Relaxed structures: MgLa2

Hydrostatic pressure was applied to MgLa2. The atoms and the lattice relaxed at each pressure.

MgLa2 (I4/mmm), relaxed in PBEsol (VASP):
{"group": "I4/mmm", "cell": {"a": 3.922, "c": 12.201}, "sites": [["La", "4e", 0, 0, 0.1575], ["Mg", "2b", 0, 0, 0.5]]}

MgLa2 (I4/mmm), relaxed in BEEF-vdW (VASP):
{"group": "I4/mmm", "cell": {"a": 4.005, "c": 12.538}, "sites": [["La", "4e", 0, 0, 0.1543], ["Mg", "2b", 0, 0, 0.5]]}

MgLa2 (I4/mmm), at 1.5 GPa, relaxed in r2SCAN (VASP):
{"group": "I4/mmm", "cell": {"a": 3.969, "c": 12.072}, "sites": [["La", "4e", 0, 0, 0.1564], ["Mg", "2b", 0, 0, 0.5]]}

MgLa2 (I4/mmm), at 1.5 GPa, relaxed in PBEsol (VASP):
{"group": "I4/mmm", "cell": {"a": 3.876, "c": 11.951}, "sites": [["La", "4e", 0, 0, 0.1581], ["Mg", "2b", 0, 0, 0.5]]}

MgLa2 (I4/mmm), at 1.5 GPa, relaxed in BEEF-vdW (VASP):
{"group": "I4/mmm", "cell": {"a": 3.959, "c": 12.239}, "sites": [["La", "4e", 0, 0, 0.1554], ["Mg", "2b", 0, 0, 0.5]]}

MgLa2 (I4/mmm), at 3 GPa, relaxed in r2SCAN (VASP):
{"group": "I4/mmm", "cell": {"a": 3.921, "c": 11.847}, "sites": [["La", "4e", 0, 0, 0.1573], ["Mg", "2b", 0, 0, 0.5]]}

MgLa2 (I4/mmm), at 3 GPa, relaxed in PBEsol (VASP):
{"group": "I4/mmm", "cell": {"a": 3.832, "c": 11.747}, "sites": [["La", "4e", 0, 0, 0.1588], ["Mg", "2b", 0, 0, 0.5]]}

MgLa2 (I4/mmm), at 3 GPa, relaxed in BEEF-vdW (VASP):
{"group": "I4/mmm", "cell": {"a": 3.914, "c": 12.015}, "sites": [["La", "4e", 0, 0, 0.1561], ["Mg", "2b", 0, 0, 0.5]]}

MgLa2 (I4/mmm), at 4.5 GPa, relaxed in r2SCAN (VASP):
{"group": "I4/mmm", "cell": {"a": 3.878, "c": 11.646}, "sites": [["La", "4e", 0, 0, 0.1579], ["Mg", "2b", 0, 0, 0.5]]}

MgLa2 (I4/mmm), at 4.5 GPa, relaxed in PBEsol (VASP):
{"group": "I4/mmm", "cell": {"a": 3.785, "c": 11.571}, "sites": [["La", "4e", 0, 0, 0.1604], ["Mg", "2b", 0, 0, 0.5]]}

MgLa2 (I4/mmm), at 4.5 GPa, relaxed in BEEF-vdW (VASP):
{"group": "I4/mmm", "cell": {"a": 3.874, "c": 11.824}, "sites": [["La", "4e", 0, 0, 0.1566], ["Mg", "2b", 0, 0, 0.5]]}

MgLa2 (I4/mmm), at 6 GPa, relaxed in r2SCAN (VASP):
{"group": "I4/mmm", "cell": {"a": 3.836, "c": 11.465}, "sites": [["La", "4e", 0, 0, 0.1591], ["Mg", "2b", 0, 0, 0.5]]}

MgLa2 (started in I4/mmm), at 6 GPa, relaxed in PBEsol (VASP):
{"group": "C2/m", "cell": {"a": 12.029, "b": 3.743, "c": 3.743, "beta": 108.12}, "sites": [["La", "4i", 0.1613, 0, 0.1613], ["Mg", "2d", 0, 0.5, 0.5]]}

MgLa2 (I4/mmm), at 6 GPa, relaxed in BEEF-vdW (VASP):
{"group": "I4/mmm", "cell": {"a": 3.836, "c": 11.656}, "sites": [["La", "4e", 0, 0, 0.1571], ["Mg", "2b", 0, 0, 0.5]]}
